Monoclinic Ti4TaWAl6 from first principles

Ti4TaWAl6 was derived from Ti2TaAl3 (Cmmm) by replacing 50% of the Ta by W in an ordered pattern.

r2SCAN: meta-GGA DFT (our DFT code), gave the structure
HSE06: hybrid DFT (our DFT code), relaxed for itself
PBEsol: plane-wave DFT (our DFT code), relaxed for itself
HSE12s+SOC: hybrid DFT (our DFT code), relaxed for itself

Computing times, on virtual CPUs of a shared AMD EPYC server
Method | k-points | One run
r2SCAN (our DFT code) | 6×6×6 | 64 s on 1 CPU
PBEsol (our DFT code) | 6×6×6 | 45 s on 1 CPU
TM (VASP) | 6×6×6 | not given
r2SCAN+SOC (our DFT code) | 6×6×6 | 80 s on 2 CPUs
HSE06 (our DFT code) | 6×6×6 | 52 s on 6 CPUs
HSE12s+SOC (our DFT code) | 6×6×6 | 6.1 min on 16 CPUs
One run is the wall time to compute the 12-atom cell from scratch, at fixed geometry with those k-points, plus any analysis of its bands, orbitals and charges, which differs between methods.

HSE06 tends to make a metal's bands too wide and its moments too large, so a GGA is often nearer to measurement. HSE12s+SOC tends to make a metal's bands too wide and its moments too large, so a GGA is often nearer to measurement. HSE12s is a refit of the screened hybrid HSE06, with more exact exchange of half the range. The density of states is a broadened average over interpolated bands, and can be 20% or more from the value at the Fermi level itself.

The crystal is monoclinic, C2/m (No. 12), with a = 7.943 Å, b = 8.164 Å, c = 6.204 Å, β = 108.7°. Its sites are Al 4e (1/4, 1/4, 0), 8j (0.083, 0.250, 0.333); Ti 4i (0.165, 0, 0.673), 4i (0.329, 0, 0.327); W 2a (0, 0, 0); Ta 2b (0, 1/2, 0).

At 0 K, r2SCAN finds no imaginary vibration at the zone centre. Its r2SCAN energy of mixing from Ti2TaAl3 and Ti2WAl3 in the Cmmm structure is +7 meV/atom.

Property | r2SCAN | HSE06 | PBEsol | HSE12s+SOC
Formation energy (eV/atom) | −0.359 | −0.353 | −0.319 | n/a
Volume per atom (Å³) | 15.88 | 15.85 | 15.65 | 15.84
Bulk modulus (GPa) | n/a | 142 | 139 | n/a
Density of states within 0.4 eV of E_F (states/eV per atom) | 0.62 | 0.50 | 0.68 | 0.51
Shear modulus (GPa) | n/a | 79 | 64 | n/a
Debye temperature from elasticity (K) | n/a | 469 | 422 | n/a

It has no band gap in r2SCAN. It has none in HSE06 or HSE12s+SOC either. The force field EAM has no result, as it relaxes the crystal to another structure.